Computed properties of Li3Y6Al2In (Immm)

This crystal was modelled from MgY2Al (Fm-3m) by replacing 33.3% of the Al by In in an ordered pattern, then replacing Mg by Li.

r2SCAN: meta-GGA DFT, gave the structure
HSE06: hybrid DFT, relaxed for itself
PBEsol: plane-wave DFT, relaxed for itself

Computing times, on virtual CPUs of a shared AMD EPYC server
Method | k-points | One run
r2SCAN | 7×7×7 | 1.7 min on 1 CPU
PBEsol | 7×7×7 | 70 s on 1 CPU
r2SCAN (second run) | 7×7×7 | 74 s on 1 CPU
HSE06 | 7×7×7 | 52 s on 16 CPUs
HSE12s | 7×7×7 | 47 s on 16 CPUs
One run is the wall time to compute the 12-atom cell from scratch, at fixed geometry with those k-points, plus any analysis of its bands, orbitals and charges, which differs between methods.

HSE06 tends to make a metal's bands too wide and its moments too large, so a GGA is often nearer to measurement. The density of states is a broadened average over interpolated bands, and can be 20% or more from the value at the Fermi level itself.

The crystal is orthorhombic (Immm). Its primitive cell in extended XYZ format, in Å:
12
Lattice="0 0 -5.2042 -7.363 0 0 -3.6815 7.8033 2.6021" pbc="T T T"
Li 0 0 0
Li -7.363 5.247 0
Li -3.682 2.557 -2.602
In -3.682 0 0
Al -3.682 5.196 0
Al -7.363 2.608 -2.602
Y -1.776 0 -2.602
Y -9.236 5.152 -2.602
Y -5.554 2.651 0
Y -5.587 0 -2.602
Y -5.49 5.152 -2.602
Y -1.809 2.651 0

Property | Method and value
Formation energy (eV/atom) | r2SCAN gives −0.324, HSE06 gives −0.345, PBEsol gives −0.271
Volume per atom (Å³) | r2SCAN gives 24.92, HSE06 gives 24.85, PBEsol gives 24.03
Bulk modulus (GPa) | PBEsol gives 53
Density of states within 0.4 eV of E_F (states/eV per atom) | r2SCAN gives 0.69, HSE06 gives 0.56, PBEsol gives 0.83
Shear modulus (GPa) | PBEsol gives 33
Debye temperature from elasticity (K) | PBEsol gives 323

It has no band gap in r2SCAN, and the states at the Fermi level are mainly Y d. It has none in HSE06 or HSE12s either.

At 0 K, r2SCAN finds no imaginary vibration at the zone centre.